Relaxed structures: CsK3Hg4Sb4

The amount of In in CsK3Hg4Sb4 was varied, by putting it in place of one Hg atom (site 1 of 2) in cells of 24 and 12 atoms. In each cell the atoms and the lattice relaxed.

In substituting for Hg (site 1 of 2) in CsK3Hg4Sb4 (P2/m), 12.5% In, spin-polarized, relaxed in PBE (Quantum ESPRESSO):
24
Lattice="0 -9.8138 0 8.6098 -4.9069 -0.0044 -0.0044 4.9069 10.801" pbc="T T T"
Cs 4.288 -7.36 -0.001
Cs 4.333 -2.453 0.04
K 8.582 -9.844 0.097
K 8.582 -4.877 0.097
Sb 1.405 -2.453 2.706
Sb 5.737 -9.813 2.83
Sb 1.405 -7.36 2.777
Sb 5.737 -4.908 2.83
Hg 7.179 -12.267 2.913
Hg 2.859 -9.814 2.892
Hg 7.178 -7.36 2.87
Hg 2.859 -4.907 2.892
K 8.586 -9.765 5.343
K 4.344 -7.36 5.344
K 8.586 -4.955 5.343
K 4.304 -2.453 5.369
Hg 5.78 -4.937 7.802
Hg 5.78 0.031 7.802
Hg 1.398 -2.453 7.852
In 1.398 2.453 7.921
Sb 2.874 -4.914 7.963
Sb 2.874 0.007 7.963
Sb 7.195 -2.453 8.108
Sb 7.227 -7.36 8.196

In substituting for Hg (site 1 of 2) in CsK3Hg4Sb4 (P2/m), 25% In, relaxed in PBE (Quantum ESPRESSO):
12
Lattice="0 -5.0851 0 -8.4633 0 0.0179 0.0215 0 -10.7529" pbc="T T T"
Cs -4.176 -2.543 -10.718
K -0.011 0 -10.657
Sb -7.032 -2.543 -7.983
Sb -2.778 0 -7.955
Hg -1.405 -2.543 -7.875
Hg -5.648 0 -7.885
K -0.024 0 -5.459
K -4.17 -2.543 -5.406
Hg -2.706 0 -2.852
In -7.058 -2.543 -2.847
Sb -5.701 0 -2.808
Sb -1.457 -2.543 -2.737
